Crystal record: Au2HgSiTe4 (I-42m)

This crystal was modelled from Ag2HgSiTe4 (I-42m; itself made from Cu2CdSiTe4 by substitution) by replacing Ag by Au.

Method
Structure relaxed by LDA in the program GPAW. Relaxed separately: the machine-learned potential PET-OMAD-S and r2SCAN (VASP).

Computing times, on virtual CPUs of a shared server
Method | k-points | One run
LDA (GPAW) | 5×5×5 | 2.7 min on 2 CPUs
r2SCAN (VASP) | 5×5×5 | not given
HSE06 (VASP) | 3×3×3 | not given
PET-OMAD-S | n/a | under 1 s on 1 CPU
One run is the wall time to compute the 8-atom cell from scratch, at fixed geometry with those k-points, plus any analysis of its bands, orbitals and charges, which differs between methods.

Structure
The crystal is tetragonal (I-42m). Its primitive cell in fractional coordinates:
a, b, c = 7.473, 7.473, 7.473 Å; α, β, γ = 130.68°, 130.68°, 72.32°
Si 0.5 0.5 0
Au 0.75 0.25 0.5
Au 0.25 0.75 0.5
Te 0.8575 0.3954 0
Te 0.3954 0.8575 0
Te 0.1425 0.1425 0.5379
Te 0.6046 0.6046 0.4621
Hg 0 0 0

Si has 4 Te at 2.55 Å; Hg has 4 Te at 2.82 Å.

Properties
Method | Formation energy (eV/atom) | Volume per atom (Å³) | Bulk modulus (GPa)
LDA | −0.039 | 29.33 | 61
PET-OMAD-S | 0.003 | 30.45 | n/a
r2SCAN | −0.074 | 30.94 | n/a

It has no band gap in LDA.

Stability
At 0 K, LDA finds no imaginary vibration at the zone centre, though PET-OMAD-S finds a vibration that is very soft or unstable.